Ca6As2Cl3Br3 (Pmmm)

This crystal was modelled from Ca6As2Cl3Br3 (P-4m2; itself made from Ca3AsCl3 by substitution) by rearranging the Cl and Br atoms into a pattern of space group Pmmm.

How was it computed?
Structure relaxed by PBEsol in the program GPAW. Also run on that structure: the hybrid PBE0 (VASP). Relaxed separately: the machine-learned potential PET-OMAD-S.

Computing times, on virtual CPUs of a shared server
Method | k-points | One run
PBEsol (GPAW) | 4×4×2 | 4.5 min on 6 CPUs
PBE0 (VASP) | 3×3×1 | not given
PET-OMAD-S | n/a | under 1 s on 1 CPU
One run is the wall time to compute the 14-atom cell from scratch, at fixed geometry with those k-points, plus any analysis of its bands, orbitals and charges, which differs between methods.

The formation energy's elemental references include the Br2 molecule.

Where are the atoms?
The crystal is orthorhombic (Pmmm). Its primitive cell in extended XYZ format, in Å:
14
Lattice="0 -5.8365 0 5.7224 0 0 0 0 11.5634" pbc="T T T"
Cl 2.861 0 2.884
Cl 2.861 -2.918 11.559
Cl 2.861 0 8.67
Br 0 -2.918 8.67
Br 0 -2.918 2.884
Br 2.861 -2.918 5.777
Ca 0 0 2.886
Ca 0 -2.918 11.559
Ca 2.861 0 11.559
Ca 0 0 8.668
Ca 0 -2.918 5.777
Ca 2.861 0 5.777
As 0 0 11.559
As 0 0 5.777

What does the calculation predict?
Property | Method and value
Band gap (eV) | PBEsol gives 1.55, PBE0 gives 3.21
Formation energy (eV/atom) | PBEsol gives −1.969, PET-OMAD-S gives −1.961
Volume per atom (Å³) | PBEsol gives 27.59, PET-OMAD-S gives 27.52
Bulk modulus (GPa) | PET-OMAD-S gives 39

In PBEsol the gap is direct; the valence edge is mainly As p; the conduction edge is mainly Ca d.

What is known of its stability?
At 0 K, PET-OMAD-S finds no imaginary vibration in a supercell of 56 atoms. In PBEsol another ordering, of space group P-4m2, lies 3 meV/atom lower.